Relaxed structures: CrFeSi

In CrFeSi, one Si atom in 16 was replaced by In or Bi. All runs used one cell of 48 atoms, in which the atoms and the lattice relaxed.

CrFeSi (F-43m), relaxed in r2SCAN+rVV10 (our DFT code):
{"group": "F-43m", "cell": {"a": 5.301}, "sites": [["Cr", "4a", 0, 0, 0], ["Fe", "4d", 0.25, 0.25, 0.75], ["Si", "4b", 0, 0, 0.5]]}

CrFeSi (F-43m), relaxed in OFR2 (VASP):
{"group": "F-43m", "cell": {"a": 5.29}, "sites": [["Cr", "4a", 0, 0, 0], ["Fe", "4d", 0.25, 0.25, 0.75], ["Si", "4b", 0, 0, 0.5]]}

CrFeSi (F-43m), relaxed in HSE06 (our DFT code):
{"group": "F-43m", "cell": {"a": 5.28}, "sites": [["Cr", "4a", 0, 0, 0], ["Fe", "4d", 0.25, 0.25, 0.75], ["Si", "4b", 0, 0, 0.5]]}

CrFeSi (F-43m), relaxed in HISS (our DFT code):
{"group": "F-43m", "cell": {"a": 5.261}, "sites": [["Cr", "4a", 0, 0, 0], ["Fe", "4d", 0.25, 0.25, 0.75], ["Si", "4b", 0, 0, 0.5]]}

In substituting for Si in CrFeSi (F-43m), 1 in 16, relaxed in r2SCAN (our DFT code):
{"group": "I-43m", "cell": {"a": 10.676}, "sites": [["Cr", "8c", 0.2496, 0.2496, 0.2496], ["Cr", "12d", 0, 0.25, 0.5], ["Cr", "12e", 0, 0, 0.2564], ["Fe", "8c", 0.1332, 0.1332, 0.8668], ["Fe", "24g", 0.1238, 0.3759, 0.6241], ["In", "2a", 0, 0, 0], ["Si", "6b", 0, 0, 0.5], ["Si", "24g", 0.001, 0.2504, 0.2504]]}

In substituting for Si in CrFeSi (F-43m), 1 in 16, relaxed in PBEsol (our DFT code):
{"group": "I-43m", "cell": {"a": 10.639}, "sites": [["Cr", "8c", 0.2494, 0.2494, 0.2494], ["Cr", "12d", 0, 0.25, 0.5], ["Cr", "12e", 0, 0, 0.2562], ["Fe", "8c", 0.133, 0.133, 0.867], ["Fe", "24g", 0.1238, 0.3758, 0.6242], ["In", "2a", 0, 0, 0], ["Si", "6b", 0, 0, 0.5], ["Si", "24g", 0.0012, 0.2505, 0.2505]]}

In substituting for Si in CrFeSi (F-43m), 1 in 16, relaxed in r2SCAN+rVV10 (our DFT code):
{"group": "I-43m", "cell": {"a": 10.654}, "sites": [["Cr", "8c", 0.2496, 0.2496, 0.2496], ["Cr", "12d", 0, 0.25, 0.5], ["Cr", "12e", 0, 0, 0.2563], ["Fe", "8c", 0.1331, 0.1331, 0.8669], ["Fe", "24g", 0.1238, 0.3759, 0.6241], ["In", "2a", 0, 0, 0], ["Si", "6b", 0, 0, 0.5], ["Si", "24g", 0.001, 0.2504, 0.2504]]}

In substituting for Si in CrFeSi (F-43m), 1 in 16, relaxed in OFR2 (VASP):
{"group": "I-43m", "cell": {"a": 10.632}, "sites": [["Cr", "8c", 0.2496, 0.2496, 0.2496], ["Cr", "12d", 0, 0.25, 0.5], ["Cr", "12e", 0, 0, 0.2564], ["Fe", "8c", 0.1332, 0.1332, 0.8668], ["Fe", "24g", 0.1238, 0.3759, 0.6241], ["In", "2a", 0, 0, 0], ["Si", "6b", 0, 0, 0.5], ["Si", "24g", 0.0011, 0.2505, 0.2505]]}

Bi substituting for Si in CrFeSi (F-43m), 1 in 16, spin-polarized, relaxed in r2SCAN (our DFT code):
{"group": "I-43m", "cell": {"a": 10.703}, "sites": [["Bi", "2a", 0, 0, 0], ["Cr", "8c", 0.2492, 0.2492, 0.2492], ["Cr", "12d", 0, 0.25, 0.5], ["Cr", "12e", 0, 0, 0.2594], ["Fe", "8c", 0.1337, 0.1337, 0.8663], ["Fe", "24g", 0.1237, 0.1237, 0.3761], ["Si", "6b", 0, 0, 0.5], ["Si", "24g", 0.0008, 0.2509, 0.2509]]}

Bi substituting for Si in CrFeSi (F-43m), 1 in 16, spin-polarized, relaxed in PBEsol (our DFT code):
{"group": "I-43m", "cell": {"a": 10.657}, "sites": [["Bi", "2a", 0, 0, 0], ["Cr", "8c", 0.2492, 0.2492, 0.2492], ["Cr", "12d", 0, 0.25, 0.5], ["Cr", "12e", 0, 0, 0.2591], ["Fe", "8c", 0.1335, 0.1335, 0.8665], ["Fe", "24g", 0.1238, 0.1238, 0.3762], ["Si", "6b", 0, 0, 0.5], ["Si", "24g", 0.0009, 0.2509, 0.2509]]}

Bi substituting for Si in CrFeSi (F-43m), 1 in 16, spin-polarized, relaxed in r2SCAN+rVV10 (our DFT code):
{"group": "I-43m", "cell": {"a": 10.677}, "sites": [["Bi", "2a", 0, 0, 0], ["Cr", "8c", 0.2492, 0.2492, 0.2492], ["Cr", "12d", 0, 0.25, 0.5], ["Cr", "12e", 0, 0, 0.2593], ["Fe", "8c", 0.1336, 0.1336, 0.8664], ["Fe", "24g", 0.1237, 0.1237, 0.3761], ["Si", "6b", 0, 0, 0.5], ["Si", "24g", 0.0007, 0.2509, 0.2509]]}

Bi substituting for Si in CrFeSi (F-43m), 1 in 16, spin-polarized, relaxed in OFR2 (VASP):
{"group": "I-43m", "cell": {"a": 10.65}, "sites": [["Bi", "2a", 0, 0, 0], ["Cr", "8c", 0.2493, 0.2493, 0.2493], ["Cr", "12d", 0, 0.25, 0.5], ["Cr", "12e", 0, 0, 0.2595], ["Fe", "8c", 0.1338, 0.1338, 0.8662], ["Fe", "24g", 0.1237, 0.1237, 0.3762], ["Si", "6b", 0, 0, 0.5], ["Si", "24g", 0.0009, 0.2509, 0.2509]]}
